Computed properties of Ru2Ga3 (P63/mmc)

This crystal was modelled from Ru2B3 (P63/mmc) by replacing B by Ga.

Method
The geometry is from PBEsol (VASP, 520 eV cutoff) under symmetry constraints. Single-point runs followed with LAK (VASP). Values from PBE (GPAW) follow a separate relaxation.

Computing times, on virtual CPUs of a shared server
Method | k-points | One run
PBEsol (VASP) | 11×11×2 | not given
PBE (GPAW) | 11×11×2 | 2 min on 2 CPUs
LAK (VASP) | 11×11×2 | not given
One run is the wall time to compute the 10-atom cell from scratch, at fixed geometry with those k-points, plus any analysis of its bands, orbitals and charges, which differs between methods.

The density of states is a broadened average over interpolated bands, and can be 20% or more from the value at the Fermi level itself.

Structure
data_Ru2Ga3
_symmetry_space_group_name_H-M 'P63/mmc'
_symmetry_Int_Tables_number 194
_cell_length_a 3.384
_cell_length_b 3.384
_cell_length_c 15.463
_cell_angle_alpha 90
_cell_angle_beta 90
_cell_angle_gamma 120
loop_
_atom_site_label
_atom_site_fract_x
_atom_site_fract_y
_atom_site_fract_z
Ga1 0.6667 0.3333 0.25
Ga2 0.6667 0.3333 0.0512
Ru1 0.3333 0.6667 0.1468

Properties
Property | PBEsol | LAK | PBE
Formation energy (eV/atom) | −0.038 | n/a | −0.056
Volume per atom (Å³) | 15.34 | n/a | 16.01
Density of states at E_F (states/eV per atom) | 0.49 | 0.41 | 0.53

It has no band gap in PBEsol, and the states at the Fermi level are mainly Ru d. The machine-learned potential MACE-MPA-0 has no result, as it relaxes the crystal to another structure.

Stability
At 0 K, PBEsol finds almost no stiffness against one strain.